Relaxed structures: MgZnO2

The amount of Sb in strained MgZnO2 was varied, by putting it in place of one Mg atom in cells of 36 and 16 atoms. In each cell the atoms and the lattice normal to the strained plane relaxed.

Sb substituting for Mg in MgZnO2 (P3m1), under -1% of biaxial strain in the (0001) plane, 11.1% Sb, relaxed in PBE (VASP):
{"group": "R3m", "cell": {"a": 9.801, "c": 16.201}, "sites": [["Mg", "3a", 0, 0, 0.2185], ["Mg", "3a", 0, 0, 0.5506], ["Mg", "18c", 0.0036, 0.3355, 0.2222], ["O", "3a", 0, 0, 0.0449], ["O", "3a", 0, 0, 0.3446], ["O", "3a", 0, 0, 0.6755], ["O", "9b", 0.1064, 0.5532, 0.5103], ["O", "9b", 0.1074, 0.5537, 0.8536], ["O", "9b", 0.1094, 0.5547, 0.1815], ["O", "18c", 0.001, 0.3361, 0.6788], ["Sb", "3a", 0, 0, 0.9002], ["Zn", "9b", 0.1014, 0.5507, 0.7304], ["Zn", "9b", 0.1104, 0.2208, 0.3887], ["Zn", "9b", 0.1104, 0.5552, 0.3828]]}

Sb substituting for Mg in MgZnO2 (P3m1), under -1% of biaxial strain in the (0001) plane, 25% Sb, relaxed in PBE (VASP):
16
Lattice="1.6686 2.8089 5.5394 -1.5983 -2.8495 5.5394 6.5339 0 0.043" pbc="T T T"
O 1.698 -0.926 2.025
Zn 0.084 0.057 2.713
Zn 3.237 0.018 2.932
O 4.968 -0.982 3.066
O 0.125 0.106 4.84
O 3.225 0.024 4.965
Mg 4.924 -0.957 5.201
Mg 1.666 -0.958 5.558
Mg 3.296 1.865 5.558
Sb 6.486 1.914 5.849
O 4.987 -0.993 7.388
O 1.686 -1.028 7.564
Zn 3.358 -0.053 8.146
Zn 0.028 -0.122 8.252
O 3.294 -0.015 10.255
O 0.006 -0.182 10.379
